Relaxed structures: K3LuNb2O8

In K3LuNb2O8, every Lu atom was replaced by Sc, Y or In. Each began in the structure of K3LuNb2O8, and the atoms and the lattice relaxed within its symmetry.

K3LuNb2O8 (P-3m1), relaxed in SCAN+rVV10 (VASP):
{"group": "P-3m1", "cell": {"a": 5.995, "c": 7.502}, "sites": [["K", "1a", 0, 0, 0], ["K", "2d", "1/3", "2/3", 0.3419], ["Lu", "1b", 0, 0, 0.5], ["Nb", "2d", "1/3", "2/3", 0.7749], ["O", "2d", "1/3", "2/3", 0.0135], ["O", "6i", 0.1679, 0.3358, 0.6786]]}

K3ScNb2O8 (P-3m1), relaxed in PBEsol (our DFT code):
{"group": "P-3m1", "cell": {"a": 5.915, "c": 7.48}, "sites": [["K", "1a", 0, 0, 0], ["K", "2d", "1/3", "2/3", 0.3339], ["Nb", "2d", "1/3", "2/3", 0.7633], ["O", "2d", "1/3", "2/3", 0.0027], ["O", "6i", 0.1645, 0.329, 0.6691], ["Sc", "1b", 0, 0, 0.5]]}

K3ScNb2O8 (P-3m1), relaxed in r2SCAN+D3(BJ)-ATM (our DFT code):
{"group": "P-3m1", "cell": {"a": 5.903, "c": 7.464}, "sites": [["K", "1a", 0, 0, 0], ["K", "2d", "1/3", "2/3", 0.3387], ["Nb", "2d", "1/3", "2/3", 0.7669], ["O", "2d", "1/3", "2/3", 0.0068], ["O", "6i", 0.1647, 0.3294, 0.6707], ["Sc", "1b", 0, 0, 0.5]]}

K3ScNb2O8 (P-3m1), relaxed in SCAN+rVV10 (VASP):
{"group": "P-3m1", "cell": {"a": 5.889, "c": 7.454}, "sites": [["K", "1a", 0, 0, 0], ["K", "2d", "1/3", "2/3", 0.3387], ["Nb", "2d", "1/3", "2/3", 0.7671], ["O", "2d", "1/3", "2/3", 0.0071], ["O", "6i", 0.1647, 0.3294, 0.671], ["Sc", "1b", 0, 0, 0.5]]}

K3YNb2O8 (P-3m1), relaxed in PBEsol (our DFT code):
{"group": "P-3m1", "cell": {"a": 6.085, "c": 7.584}, "sites": [["K", "1a", 0, 0, 0], ["K", "2d", "1/3", "2/3", 0.3336], ["Nb", "2d", "1/3", "2/3", 0.7721], ["O", "2d", "1/3", "2/3", 0.0082], ["O", "6i", 0.1691, 0.3382, 0.6793], ["Y", "1b", 0, 0, 0.5]]}

K3YNb2O8 (P-3m1), relaxed in r2SCAN+D3(BJ)-ATM (our DFT code):
{"group": "P-3m1", "cell": {"a": 6.072, "c": 7.567}, "sites": [["K", "1a", 0, 0, 0], ["K", "2d", "1/3", "2/3", 0.3393], ["Nb", "2d", "1/3", "2/3", 0.7762], ["O", "2d", "1/3", "2/3", 0.0129], ["O", "6i", 0.1694, 0.3388, 0.6812], ["Y", "1b", 0, 0, 0.5]]}

K3YNb2O8 (P-3m1), relaxed in SCAN+rVV10 (VASP):
{"group": "P-3m1", "cell": {"a": 6.057, "c": 7.551}, "sites": [["K", "1a", 0, 0, 0], ["K", "2d", "1/3", "2/3", 0.3394], ["Nb", "2d", "1/3", "2/3", 0.7762], ["O", "2d", "1/3", "2/3", 0.0132], ["O", "6i", 0.1693, 0.3386, 0.6814], ["Y", "1b", 0, 0, 0.5]]}

K3InNb2O8 (P-3m1), relaxed in PBEsol (our DFT code):
{"group": "P-3m1", "cell": {"a": 5.968, "c": 7.509}, "sites": [["In", "1b", 0, 0, 0.5], ["K", "1a", 0, 0, 0], ["K", "2d", "1/3", "2/3", 0.3352], ["Nb", "2d", "1/3", "2/3", 0.7672], ["O", "2d", "1/3", "2/3", 0.0056], ["O", "6i", 0.166, 0.3321, 0.6744]]}

K3InNb2O8 (P-3m1), relaxed in r2SCAN+D3(BJ)-ATM (our DFT code):
{"group": "P-3m1", "cell": {"a": 5.947, "c": 7.488}, "sites": [["In", "1b", 0, 0, 0.5], ["K", "1a", 0, 0, 0], ["K", "2d", "1/3", "2/3", 0.3402], ["Nb", "2d", "1/3", "2/3", 0.7704], ["O", "2d", "1/3", "2/3", 0.0095], ["O", "6i", 0.166, 0.332, 0.6752]]}

K3InNb2O8 (P-3m1), relaxed in SCAN+rVV10 (VASP):
{"group": "P-3m1", "cell": {"a": 5.92, "c": 7.467}, "sites": [["In", "1b", 0, 0, 0.5], ["K", "1a", 0, 0, 0], ["K", "2d", "1/3", "2/3", 0.3428], ["Nb", "2d", "1/3", "2/3", 0.7727], ["O", "2d", "1/3", "2/3", 0.0124], ["O", "6i", 0.166, 0.3319, 0.6764]]}

K3ScNb2O8 (P-3m1), held on the lattice of K3LuNb2O8, relaxed in r2SCAN (our DFT code):
{"group": "P-3m1", "cell": {"a": 6.045, "c": 7.57}, "sites": [["K", "1a", 0, 0, 0], ["K", "2d", "1/3", "2/3", 0.3244], ["Nb", "2d", "1/3", "2/3", 0.7544], ["O", "2d", "1/3", "2/3", 0.9908], ["O", "6i", 0.166, 0.332, 0.665], ["Sc", "1b", 0, 0, 0.5]]}

K3ScNb2O8 (P-3m1), held on the lattice of K3LuNb2O8, relaxed in PBEsol (our DFT code):
{"group": "P-3m1", "cell": {"a": 6.034, "c": 7.55}, "sites": [["K", "1a", 0, 0, 0], ["K", "2d", "1/3", "2/3", 0.3223], ["Nb", "2d", "1/3", "2/3", 0.7531], ["O", "2d", "1/3", "2/3", 0.99], ["O", "6i", 0.1656, 0.3312, 0.6644], ["Sc", "1b", 0, 0, 0.5]]}

K3ScNb2O8 (P-3m1), held on the lattice of K3LuNb2O8, relaxed in r2SCAN+D3(BJ)-ATM (our DFT code):
{"group": "P-3m1", "cell": {"a": 6.019, "c": 7.531}, "sites": [["K", "1a", 0, 0, 0], ["K", "2d", "1/3", "2/3", 0.328], ["Nb", "2d", "1/3", "2/3", 0.7573], ["O", "2d", "1/3", "2/3", 0.9948], ["O", "6i", 0.1658, 0.3315, 0.6663], ["Sc", "1b", 0, 0, 0.5]]}

K3ScNb2O8 (P-3m1), held on the lattice of K3LuNb2O8, relaxed in SCAN+rVV10 (VASP):
{"group": "P-3m1", "cell": {"a": 5.995, "c": 7.503}, "sites": [["K", "1a", 0, 0, 0], ["K", "2d", "1/3", "2/3", 0.3322], ["Nb", "2d", "1/3", "2/3", 0.7605], ["O", "2d", "1/3", "2/3", 0.999], ["O", "6i", 0.1659, 0.3317, 0.6678], ["Sc", "1b", 0, 0, 0.5]]}
